Relaxed structures: Co2B

In Co2B, one Co atom in 16 was replaced by As, In or Sn. All runs used one cell of 24 atoms, in which the atoms and the lattice relaxed.

As substituting for Co in Co2B (I4/mcm), 1 in 16, spin-polarized, relaxed in r2SCAN:
{"group": "Imm2", "cell": {"a": 7.167, "b": 8.407, "c": 6.947}, "sites": [["As", "2a", 0, 0, 0.8388], ["B", "8e", 0.2325, 0.3572, 0.247], ["B", "8e", 0.2486, 0.3749, 0.749], ["Co", "2a", 0, 0, 0.1585], ["Co", "2b", 0, 0.5, 0.171], ["Co", "2b", 0, 0.5, 0.8304], ["Co", "4c", 0.1627, 0.5, 0.4994], ["Co", "4c", 0.173, 0, 0.5012], ["Co", "4d", 0, 0.2387, 0.6757], ["Co", "4d", 0, 0.2436, 0.3336], ["Co", "8e", 0.1645, 0.2486, 0.9994]]}

As substituting for Co in Co2B (I4/mcm), 1 in 16, spin-polarized, relaxed in PBEsol:
{"group": "Imm2", "cell": {"a": 7.085, "b": 8.341, "c": 6.936}, "sites": [["As", "2a", 0, 0, 0.8422], ["B", "8e", 0.2304, 0.3555, 0.2468], ["B", "8e", 0.2495, 0.3734, 0.7487], ["Co", "2a", 0, 0, 0.1598], ["Co", "2b", 0, 0.5, 0.1685], ["Co", "2b", 0, 0.5, 0.8262], ["Co", "4c", 0.1646, 0.5, 0.4953], ["Co", "4c", 0.1715, 0, 0.5013], ["Co", "4d", 0, 0.2348, 0.6747], ["Co", "4d", 0, 0.2444, 0.3412], ["Co", "8e", 0.1663, 0.2498, 0.999]]}

As substituting for Co in Co2B (I4/mcm), 1 in 16, spin-polarized, relaxed in HSE06 (doubtful):
{"group": "Imm2", "cell": {"a": 7.343, "b": 8.304, "c": 7.107}, "sites": [["As", "2a", 0, 0, 0.8391], ["B", "8e", 0.2395, 0.3536, 0.2499], ["B", "8e", 0.2496, 0.3764, 0.7479], ["Co", "2a", 0, 0, 0.1538], ["Co", "2b", 0, 0.5, 0.1734], ["Co", "2b", 0, 0.5, 0.8271], ["Co", "4c", 0.1632, 0.5, 0.4978], ["Co", "4c", 0.165, 0, 0.4984], ["Co", "4d", 0, 0.2404, 0.6787], ["Co", "4d", 0, 0.2441, 0.3345], ["Co", "8e", 0.1646, 0.2527, 0.9991]]}

In substituting for Co in Co2B (I4/mcm), 1 in 16, spin-polarized, relaxed in r2SCAN:
{"group": "Imm2", "cell": {"a": 7.177, "b": 8.553, "c": 7.008}, "sites": [["B", "8e", 0.2319, 0.3519, 0.2427], ["B", "8e", 0.2498, 0.3768, 0.7496], ["Co", "2a", 0, 0, 0.1896], ["Co", "2b", 0, 0.5, 0.1727], ["Co", "2b", 0, 0.5, 0.8351], ["Co", "4c", 0.1619, 0.5, 0.502], ["Co", "4c", 0.1768, 0, 0.5063], ["Co", "4d", 0, 0.246, 0.333], ["Co", "4d", 0, 0.257, 0.6646], ["Co", "8e", 0.1652, 0.2486, 0.995], ["In", "2a", 0, 0, 0.8416]]}

In substituting for Co in Co2B (I4/mcm), 1 in 16, spin-polarized, relaxed in PBEsol:
{"group": "Imm2", "cell": {"a": 7.101, "b": 8.472, "c": 6.996}, "sites": [["B", "8e", 0.2317, 0.3508, 0.2422], ["B", "8e", 0.2497, 0.1266, 0.2488], ["Co", "2a", 0, 0, 0.1914], ["Co", "2b", 0, 0.5, 0.1719], ["Co", "2b", 0, 0.5, 0.8338], ["Co", "4c", 0.1626, 0.5, 0.5015], ["Co", "4c", 0.1757, 0, 0.5065], ["Co", "4d", 0, 0.2473, 0.3374], ["Co", "4d", 0, 0.2549, 0.6624], ["Co", "8e", 0.1666, 0.2498, 0.9948], ["In", "2a", 0, 0, 0.8443]]}

Sn substituting for Co in Co2B (I4/mcm), 1 in 16, spin-polarized, relaxed in r2SCAN:
{"group": "Imm2", "cell": {"a": 7.193, "b": 8.535, "c": 7.005}, "sites": [["B", "8e", 0.2308, 0.3505, 0.2423], ["B", "8e", 0.2493, 0.3764, 0.75], ["Co", "2a", 0, 0, 0.1855], ["Co", "2b", 0, 0.5, 0.1728], ["Co", "2b", 0, 0.5, 0.8348], ["Co", "4c", 0.1618, 0.5, 0.5022], ["Co", "4c", 0.1765, 0, 0.5066], ["Co", "4d", 0, 0.2456, 0.3329], ["Co", "4d", 0, 0.255, 0.6663], ["Co", "8e", 0.1645, 0.2478, 0.9952], ["Sn", "2a", 0, 0, 0.8406]]}

Sn substituting for Co in Co2B (I4/mcm), 1 in 16, spin-polarized, relaxed in PBEsol:
{"group": "Imm2", "cell": {"a": 7.116, "b": 8.458, "c": 6.995}, "sites": [["B", "8e", 0.2297, 0.3499, 0.2421], ["B", "8e", 0.2499, 0.3741, 0.7493], ["Co", "2a", 0, 0, 0.1871], ["Co", "2b", 0, 0.5, 0.1715], ["Co", "2b", 0, 0.5, 0.8329], ["Co", "4c", 0.163, 0.5, 0.5004], ["Co", "4c", 0.1749, 0, 0.5071], ["Co", "4d", 0, 0.2466, 0.3383], ["Co", "4d", 0, 0.2524, 0.6641], ["Co", "8e", 0.1667, 0.2495, 0.9948], ["Sn", "2a", 0, 0, 0.8439]]}

Sn substituting for Co in Co2B (I4/mcm), 1 in 16, spin-polarized, relaxed in HSE06 (doubtful):
{"group": "Imm2", "cell": {"a": 7.356, "b": 8.539, "c": 7.125}, "sites": [["B", "8e", 0.2369, 0.3364, 0.2422], ["B", "8e", 0.2437, 0.3846, 0.754], ["Co", "2a", 0, 0, 0.1797], ["Co", "2b", 0, 0.5, 0.1826], ["Co", "2b", 0, 0.5, 0.8316], ["Co", "4c", 0.1642, 0.5, 0.4922], ["Co", "4c", 0.1737, 0, 0.5146], ["Co", "4d", 0, 0.2407, 0.328], ["Co", "4d", 0, 0.2542, 0.666], ["Co", "8e", 0.1622, 0.2483, 0.9948], ["Sn", "2a", 0, 0, 0.8406]]}
